Relaxed structures from a DFT study of Be on Si's site in SiC (F-43m)

They can include metastable forms, forms that only their symmetry keeps from distorting, and reference structures, such as a clean host or a free molecule. Many lattices were held, and may come from another functional.

A supercell with the defect (1 Be, 32 C and 31 Si atoms, charge -1, net moment 1 μB), relaxed in r2SCAN:
64
Lattice="0 8.7081 0 -8.7081 0 0 0 0 8.7081" pbc="T T T"
Si -4.352 0 0
Si 0 4.355 0
Si -2.157 6.551 0.015
C -3.266 1.087 1.088
C -5.437 3.271 1.089
C -1.094 3.266 1.087
C -7.62 5.442 1.088
C -3.266 5.441 1.087
C -5.442 7.614 1.087
C -1.088 7.62 1.095
C -7.528 1.18 1.18
Si -4.351 2.172 2.173
Si -0.02 2.179 2.18
Si -6.535 4.357 2.173
Si -2.177 4.357 2.176
Si -4.35 6.531 2.176
Si -0.016 6.55 2.153
Si -6.529 8.688 2.18
Si -2.158 8.692 2.153
C -5.437 1.088 3.271
C -1.094 1.086 3.267
C -7.619 3.271 3.271
C -3.266 3.265 3.265
C -5.443 5.442 3.265
C -1.086 5.442 3.267
C -7.621 7.614 3.267
C -3.266 7.621 3.267
Si 0 0 4.356
Si -6.535 2.172 4.357
Si -2.177 2.175 4.358
Si -4.354 4.354 4.355
Si -0.006 4.358 4.359
Si -6.533 6.531 4.358
Si -2.174 6.534 4.354
Si -4.349 8.701 4.359
C -7.62 1.087 5.442
C -3.266 1.086 5.442
C -5.443 3.265 5.442
C -1.086 3.266 5.442
C -7.621 5.441 5.442
C -3.265 5.443 5.443
C -5.441 7.621 5.442
C -1.088 7.62 5.444
Si -4.35 2.175 6.531
Si -0.016 2.152 6.55
Si -6.533 4.358 6.531
Si -2.174 4.353 6.535
Si -4.354 6.534 6.535
Si -6.556 8.692 6.55
Si -2.157 0.014 6.552
Si -8.693 6.551 6.552
C -5.442 1.086 7.615
C -1.088 1.095 7.62
C -7.621 3.266 7.615
C -3.266 3.266 7.622
C -5.441 5.442 7.622
C -1.088 5.444 7.62
C -7.613 7.62 7.62
C -3.264 7.62 7.62
Be -0.135 8.573 8.573
Si -6.529 2.179 8.688
Si -2.158 2.152 8.692
Si -4.349 4.358 8.702
Si -6.556 6.55 8.692

A supercell with the defect (1 Be, 108 C and 107 Si atoms, charge -1, net moment 1 μB), relaxed in r2SCAN:
216
Lattice="0 13.0622 0 -13.0622 0 0 0 0 13.0622" pbc="T T T"
Si -8.714 -0.001 -0.001
Si -4.346 0 0
Si -0.001 4.348 -0.001
Si -6.53 6.532 -0.001
Si -2.176 6.532 0
Si -4.351 8.711 0.001
Si 0 8.716 0
Si -6.53 10.886 0
Si -2.156 10.906 0.016
C -7.62 1.088 1.088
C -3.266 1.088 1.088
C -9.79 3.272 1.087
C -5.443 3.265 1.089
C -1.094 3.267 1.087
C -11.975 5.442 1.088
C -7.618 5.444 1.088
C -3.267 5.444 1.088
C -9.797 7.619 1.089
C -5.443 7.619 1.088
C -1.089 7.62 1.088
C -11.974 9.796 1.088
C -7.618 9.795 1.088
C -3.268 9.794 1.087
C -9.795 11.968 1.087
C -5.442 11.973 1.088
C -1.089 11.973 1.095
C -11.883 1.179 1.179
Si -0.016 10.905 2.15
Si -2.157 13.046 2.15
Si -6.53 -0.001 2.175
Si -8.709 2.175 2.174
Si -4.349 2.172 2.172
Si -0.021 2.177 2.176
Si -10.887 4.353 2.174
Si -6.53 4.353 2.175
Si -2.179 4.352 2.173
Si -8.709 6.532 2.175
Si -4.353 6.532 2.176
Si -0.001 6.532 2.175
Si -10.89 8.713 2.172
Si -6.53 8.709 2.176
Si -2.176 8.714 2.176
Si -8.71 10.884 2.173
Si -4.348 10.886 2.176
Si -10.886 13.041 2.176
C -9.791 1.087 3.271
C -5.443 1.088 3.265
C -1.094 1.087 3.266
C -11.975 3.271 3.271
C -7.62 3.265 3.265
C -3.267 3.265 3.265
C -9.797 5.442 3.265
C -5.443 5.442 3.265
C -1.091 5.443 3.265
C -11.974 7.619 3.265
C -7.62 7.619 3.265
C -3.266 7.619 3.266
C -9.797 9.795 3.265
C -5.443 9.796 3.266
C -1.085 9.794 3.268
C -11.975 11.968 3.266
C -7.619 11.971 3.265
C -3.268 11.977 3.268
Si -0.001 -0.001 4.348
Si -2.176 10.886 4.347
Si -10.888 2.175 4.353
Si -6.53 2.175 4.352
Si -2.178 2.173 4.351
Si -8.709 4.353 4.353
Si -4.354 4.353 4.353
Si -0.005 4.357 4.356
Si -10.887 6.532 4.352
Si -6.531 6.531 4.353
Si -2.178 6.533 4.353
Si -8.709 8.709 4.353
Si -4.353 8.709 4.353
Si -0.003 8.711 4.351
Si -10.889 10.884 4.351
Si -6.53 10.884 4.353
Si -8.705 13.057 4.356
Si -4.351 13.059 4.351
C -11.975 1.087 5.442
C -7.619 1.088 5.444
C -3.267 1.088 5.444
C -9.797 3.265 5.442
C -5.443 3.265 5.442
C -1.091 3.265 5.443
C -11.974 5.443 5.444
C -7.62 5.442 5.442
C -3.266 5.443 5.443
C -9.797 7.619 5.442
C -5.443 7.619 5.443
C -1.089 7.619 5.444
C -11.974 9.795 5.444
C -7.62 9.796 5.443
C -3.266 9.797 5.443
C -9.797 11.971 5.443
C -5.443 11.973 5.444
C -1.089 11.974 5.442
Si -10.887 -0.001 6.532
Si -2.176 0 6.531
Si -8.71 2.175 6.532
Si -4.353 2.176 6.532
Si -0.001 2.176 6.532
Si -10.887 4.353 6.532
Si -6.531 4.353 6.531
Si -2.178 4.354 6.532
Si -8.709 6.531 6.531
Si -4.353 6.532 6.531
Si -0.002 6.532 6.532
Si -10.886 8.709 6.532
Si -6.53 8.709 6.531
Si -2.176 8.71 6.531
Si -8.708 10.885 6.532
Si -4.352 10.886 6.531
Si 0 10.886 6.531
Si -6.53 13.06 6.532
C -9.797 1.088 7.619
C -5.443 1.088 7.619
C -1.089 1.088 7.62
C -11.974 3.265 7.619
C -7.62 3.265 7.619
C -3.266 3.266 7.619
C -9.797 5.442 7.619
C -5.443 5.443 7.619
C -1.089 5.443 7.619
C -11.974 7.619 7.619
C -7.62 7.619 7.619
C -3.266 7.62 7.62
C -9.796 9.796 7.619
C -5.442 9.796 7.62
C -1.089 9.797 7.62
C -11.974 11.973 7.62
C -7.619 11.973 7.619
C -3.265 11.973 7.62
Si -4.351 0.001 8.711
Si 0 0 8.716
Si -10.89 2.172 8.714
Si -6.53 2.176 8.709
Si -2.175 2.177 8.714
Si -8.709 4.353 8.708
Si -4.353 4.354 8.709
Si -0.003 4.351 8.71
Si -10.886 6.532 8.709
Si -6.531 6.532 8.708
Si -2.176 6.532 8.71
Si -8.708 8.709 8.709
Si -4.352 8.71 8.71
Si 0.001 8.711 8.711
Si -10.885 10.887 8.714
Si -6.53 10.886 8.71
Si -2.172 10.89 8.715
Si -8.711 13.059 8.71
C -11.974 1.088 9.797
C -7.619 1.088 9.795
C -3.267 1.087 9.795
C -9.797 3.265 9.795
C -5.443 3.266 9.796
C -1.085 3.268 9.795
C -11.974 5.443 9.795
C -7.62 5.442 9.796
C -3.266 5.443 9.797
C -9.796 7.619 9.796
C -5.442 7.62 9.797
C -1.089 7.62 9.797
C -11.975 9.795 9.795
C -7.619 9.796 9.797
C -3.265 9.798 9.798
C -9.794 11.977 9.795
C -5.442 11.973 9.797
C -1.088 11.975 9.8
Si -6.53 0 10.886
Si -2.156 0.015 10.907
Si -8.71 2.173 10.884
Si -4.349 2.177 10.886
Si -0.016 2.151 10.905
Si -2.176 4.348 10.886
Si -10.889 4.352 10.884
Si -6.53 4.354 10.884
Si -8.708 6.532 10.884
Si -4.352 6.532 10.886
Si 0 6.532 10.886
Si -10.885 8.713 10.886
Si -6.53 8.71 10.886
Si -2.172 8.715 10.89
Si -13.047 10.906 10.907
Si -8.714 10.886 10.886
Si -4.347 10.89 10.89
Si -10.911 13.046 10.905
C -9.796 1.087 11.969
C -5.443 1.088 11.973
C -1.088 1.097 11.975
C -11.975 3.267 11.969
C -7.619 3.265 11.971
C -3.268 3.268 11.977
C -9.797 5.443 11.971
C -5.444 5.444 11.974
C -1.089 5.441 11.974
C -11.974 7.62 11.973
C -7.619 7.619 11.974
C -3.265 7.62 11.973
C -9.794 9.794 11.977
C -5.442 9.797 11.973
C -1.088 9.799 11.975
C -11.965 11.974 11.975
C -7.621 11.974 11.974
C -3.263 11.974 11.975
Be -0.134 12.928 12.929
Si -10.884 2.178 13.043
Si -2.158 2.151 13.046
Si -10.911 10.904 13.046
Si -6.53 2.176 13.061
Si -8.705 4.357 13.058
Si -4.352 4.352 13.059
Si -10.886 6.532 13.061
Si -8.71 8.71 13.059

A supercell with the defect (1 Be, 32 C and 31 Si atoms, charge -1, net moment 1 μB), relaxed in HSE06 with r2SCAN's correction to the forces for the k-mesh:
64
Lattice="0 8.6873 0 -8.6873 0 0 0 0 8.6873" pbc="T T T"
Si -2.151 6.537 0.012
C -3.26 1.084 1.086
C -5.426 3.261 1.086
C -1.093 3.258 1.084
C -7.603 5.427 1.086
C -3.259 5.428 1.084
C -5.429 7.594 1.084
C -1.086 7.601 1.093
C -7.511 1.176 1.178
Si -0.015 6.534 2.146
Si -2.153 8.672 2.146
Si -4.34 2.168 2.166
Si -0.022 2.176 2.174
Si -6.519 4.347 2.166
Si -2.171 4.348 2.169
Si -4.339 6.516 2.169
Si -6.511 8.665 2.174
C -5.426 1.084 3.263
C -1.093 1.083 3.259
C -7.603 3.261 3.263
C -3.26 3.256 3.258
C -5.431 5.427 3.258
C -1.085 5.427 3.259
C -7.605 7.594 3.259
C -3.26 7.602 3.259
Si 0 0 4.344
Si -6.519 2.168 4.345
Si -2.171 2.171 4.347
Si -4.343 4.345 4.343
Si -0.005 4.349 4.347
Si -6.516 6.516 4.347
Si -2.168 6.519 4.342
Si -4.338 8.682 4.347
C -7.603 1.084 5.429
C -3.259 1.082 5.43
C -5.431 3.256 5.429
C -1.085 3.257 5.43
C -7.605 5.428 5.43
C -3.258 5.429 5.431
C -5.43 7.602 5.43
C -1.086 7.601 5.432
Si -2.15 0.015 6.535
Si -0.015 2.148 6.532
Si -4.339 2.171 6.514
Si -6.516 4.349 6.514
Si -2.168 4.344 6.517
Si -8.672 6.537 6.535
Si -4.343 6.519 6.517
Si -6.539 8.672 6.532
C -5.429 1.083 7.596
C -1.084 1.09 7.604
C -7.604 3.258 7.596
C -3.259 3.257 7.604
C -5.43 5.428 7.604
C -1.086 5.43 7.602
C -7.597 7.603 7.604
C -3.257 7.601 7.602
Be -0.136 8.552 8.55
Si -4.341 0 8.686
Si -2.153 2.148 8.67
Si -6.511 2.177 8.663
Si -4.338 4.349 8.679
Si 0 4.346 8.686
Si -6.539 6.535 8.67

A supercell with the defect (1 Be, 32 C and 31 Si atoms, charge -1, net moment 1 μB), relaxed in PBEsol with r2SCAN's correction to the forces for the k-mesh:
64
Lattice="0 8.7165 0 -8.7165 0 0 0 0 8.7165" pbc="T T T"
Si -2.154 6.562 0.014
C -7.577 1.139 1.138
C -3.27 1.088 1.089
C -5.447 3.269 1.089
C -1.096 3.27 1.088
C -7.628 5.446 1.089
C -3.27 5.446 1.087
C -5.447 7.62 1.088
C -1.084 7.632 1.094
Si -4.357 2.174 2.172
Si -0.014 2.168 2.165
Si -6.543 4.359 2.172
Si -2.178 4.363 2.176
Si -4.353 6.538 2.176
Si -0.015 6.558 2.153
Si -6.549 8.702 2.165
Si -2.159 8.701 2.153
C -5.447 1.087 3.271
C -1.095 1.086 3.27
C -7.63 3.27 3.271
C -3.271 3.266 3.269
C -5.45 5.446 3.269
C -1.088 5.447 3.27
C -7.63 7.621 3.27
C -3.27 7.628 3.27
Si -8.715 0.001 4.358
Si -6.543 2.173 4.357
Si -2.177 2.177 4.36
Si -4.358 4.358 4.357
Si -0.007 4.362 4.36
Si -6.539 6.539 4.36
Si -2.175 6.542 4.356
Si -4.354 8.709 4.36
C -7.629 1.087 5.449
C -3.269 1.086 5.449
C -5.45 3.266 5.447
C -1.088 3.269 5.448
C -7.63 5.448 5.449
C -3.269 5.448 5.449
C -5.447 7.628 5.448
C -1.089 7.627 5.452
Si -4.355 2.177 6.537
Si -6.539 4.362 6.537
Si -2.175 4.358 6.54
Si -4.358 6.541 6.54
Si -2.154 0.012 6.562
Si -0.014 2.156 6.555
Si -8.704 6.562 6.562
Si -6.56 8.702 6.555
C -5.447 1.087 7.622
C -1.086 1.098 7.633
C -7.63 3.269 7.622
C -3.271 3.269 7.629
C -5.447 5.445 7.629
C -1.09 5.449 7.629
C -7.619 7.631 7.633
C -3.267 7.627 7.629
Be -0.085 8.632 8.633
Si -4.357 0.001 8.715
Si -6.547 2.169 8.702
Si -2.162 2.157 8.699
Si -8.715 4.36 8.715
Si -4.354 4.362 8.71
Si -6.559 6.555 8.699
